Computed properties of TaWAs2 (Amm2)

TaWAs2 was derived from NbAs (Cmcm) by replacing Nb by W, then replacing 50% of the W by Ta in an ordered pattern.

We optimised the atoms and lattice with plane-wave r2SCAN in our DFT code, keeping the symmetry. We then ran the hybrid HSE06 (our DFT code) on the result. For comparison we relaxed it with PBEsol (our DFT code) and the machine-learned potential PET-OMAD-S.

Computing times, on virtual CPUs of a shared AMD EPYC server
Method | k-points | One run
r2SCAN (our DFT code) | 10×10×3 | 2.4 min on 1 CPU
r2SCAN (VASP) | 10×10×3 | not given
PBEsol (our DFT code) | 10×10×3 | 92 s on 1 CPU
MS-B86bl (VASP) | 10×10×3 | not given
TPSS (VASP) | 10×10×3 | not given
HSE06 (our DFT code) | 10×10×3 | 82 s on 12 CPUs
PET-OMAD-S | n/a | under 1 s on 1 CPU
One run is the wall time to compute the 12-atom cell from scratch, at fixed geometry with those k-points, plus any analysis of its bands, orbitals and charges, which differs between methods.

HSE06 tends to make a metal's bands too wide and its moments too large, so a GGA is often nearer to measurement. The density of states is a broadened average over interpolated bands, and can be 20% or more from the value at the Fermi level itself.

The crystal is orthorhombic, Amm2 (No. 38), with a = 12.823 Å, b = 3.362 Å, c = 9.160 Å. Its sites are As 2b (1/2, 0, 0.839), 2a (0, 0, 0.176), 4c (0.2973, 0, 0.137), 4c (0.2005, 0, 0.853); Ta 2b (1/2, 0, 0.122), 4c (0.1418, 0, 0.572); W 2a (0, 0, 0.889), 4c (0.3455, 0, 0.425).

At 0 K, PET-OMAD-S finds no imaginary vibration in a supercell of 48 atoms. Its r2SCAN energy of mixing from WAs and TaAs in the Cmcm structure is +8 meV/atom.

Property | Method and value
Formation energy (eV/atom) | r2SCAN gives −0.168, PBEsol gives −0.202, PET-OMAD-S gives −0.205
Volume per atom (Å³) | r2SCAN gives 16.46, PBEsol gives 16.13, PET-OMAD-S gives 16.18
Bulk modulus (GPa) | PET-OMAD-S gives 188
Density of states within 0.4 eV of E_F (states/eV per atom) | r2SCAN gives 0.53, HSE06 gives 0.44, PBEsol gives 0.55

It has no band gap in r2SCAN, and the states at the Fermi level are mainly W d and Ta d. It has none in HSE06 either.